Relaxed structures: Na2Re2AsP

Biaxial strain was applied to Na2Re2AsP in the (001) plane. Positive strain is tensile. The atoms and the rest of the lattice relaxed, so that the only stress is the imposed one.

Na2Re2AsP (P4mm), -1.5% biaxial strain in the (001) plane, relaxed in PBE (GPAW):
{"group": "P4mm", "cell": {"a": 3.907, "c": 7.288}, "sites": [["As", "1b", 0.5, 0.5, 0.2154], ["Na", "1a", 0, 0, 0.3612], ["Na", "1b", 0.5, 0.5, 0.6446], ["P", "1a", 0, 0, 0.7947], ["Re", "2c", 0, 0.5, 0.9921]]}

Na2Re2AsP (P4mm), +1.5% biaxial strain in the (001) plane, relaxed in PBE (GPAW):
{"group": "P4mm", "cell": {"a": 4.026, "c": 7.113}, "sites": [["As", "1b", 0.5, 0.5, 0.2122], ["Na", "1a", 0, 0, 0.3591], ["Na", "1b", 0.5, 0.5, 0.6449], ["P", "1a", 0, 0, 0.7993], ["Re", "2c", 0, 0.5, 0.9922]]}

Na2Re2AsP (P4mm), +3% biaxial strain in the (001) plane, relaxed in PBE (GPAW):
{"group": "P4mm", "cell": {"a": 4.085, "c": 7.027}, "sites": [["As", "1b", 0.5, 0.5, 0.2101], ["Na", "1a", 0, 0, 0.3582], ["Na", "1b", 0.5, 0.5, 0.645], ["P", "1a", 0, 0, 0.8026], ["Re", "2c", 0, 0.5, 0.992]]}

Na2Re2AsP (P4mm), +3% biaxial strain in the (001) plane, other dimensions held, relaxed in PBE (GPAW):
{"group": "P4mm", "cell": {"a": 4.085, "c": 7.199}, "sites": [["As", "1b", 0.5, 0.5, 0.2062], ["Na", "1a", 0, 0, 0.3539], ["Na", "1b", 0.5, 0.5, 0.6482], ["P", "1a", 0, 0, 0.8069], ["Re", "2c", 0, 0.5, 0.9924]]}
